Zr2TiNbGe2 (P-4m2)

Zr2TiNbGe2 was derived from Sc2TiNbGe2 (P-4m2) by replacing Sc by Zr.

How was it computed?
r2SCAN: meta-GGA DFT (our DFT code), gave the structure
PBEsol: plane-wave DFT (our DFT code), relaxed for itself

Computing times, on virtual CPUs of a shared Intel Xeon server
Method | k-points | One run
r2SCAN (our DFT code) | 9×9×5 | 75 s on 1 CPU
PBEsol (our DFT code) | 9×9×5 | 51 s on 1 CPU
LAK (VASP) | 9×9×5 | not given
HSE06 (our DFT code) | 7×7×4 | 2.5 min on 2 CPUs
One run is the wall time to compute the 6-atom cell from scratch, at fixed geometry with those k-points, plus any analysis of its bands, orbitals and charges, which differs between methods.

The plasma energy is the unscreened one, from the bands' slopes on the Fermi surface, which was sampled on a fine grid of its own, and not on the k-mesh. It is not the plasmon's energy, which is shifted by transitions between bands. Among metals that have been measured, Drude fits to optical data mostly come within 10% of such values for simple and noble metals. They are up to about 40% lower for transition metals and their compounds, and lower still for strongly correlated ones. The mean over directions is a root mean square. The resistivity is only the part that phonons cause in a perfect, ordered crystal, by the Boltzmann equation with harmonic phonons and no thermal expansion. In tests, half of 74 compounds measured 1.1 to 2 times r2SCAN's value, or 1.2 to 2.1 times PBEsol's, in part from their defects. A quarter measured more, carbides often several times as much, and a few about a third less than was computed. The mean over directions is the inverse of the mean conductivity, and is near a polycrystal's value.

Where are the atoms?
The crystal is tetragonal (P-4m2). Its primitive cell in POSCAR format:
Zr2TiNbGe2
1.0
3.8255 0 0
0 3.8255 0
0 0 7.526
Zr Ti Ge Nb
2 1 2 1
Direct
0 0.5 0.3612
0.5 0 0.6388
0 0 0
0 0.5 0.7398
0.5 0 0.2602
0.5 0.5 0

What does the calculation predict?
Formation energy (eV/atom): r2SCAN gives −0.806, PBEsol gives −0.794
Volume per atom (Å³): r2SCAN gives 18.36, PBEsol gives 17.86
Resistivity from phonons at 300 K (mean over directions), in μΩ cm: r2SCAN gives 33.8, PBEsol gives 30.7
Drude plasma energy (mean over directions), in eV: r2SCAN gives 3.50, PBEsol gives 3.55

It has no band gap in r2SCAN, and the states at the Fermi level are mainly Zr d, Nb d and Ti d. It has none in HSE06 either.

What is known of its stability?
At 0 K, r2SCAN finds no imaginary vibration in a supercell of 108 atoms.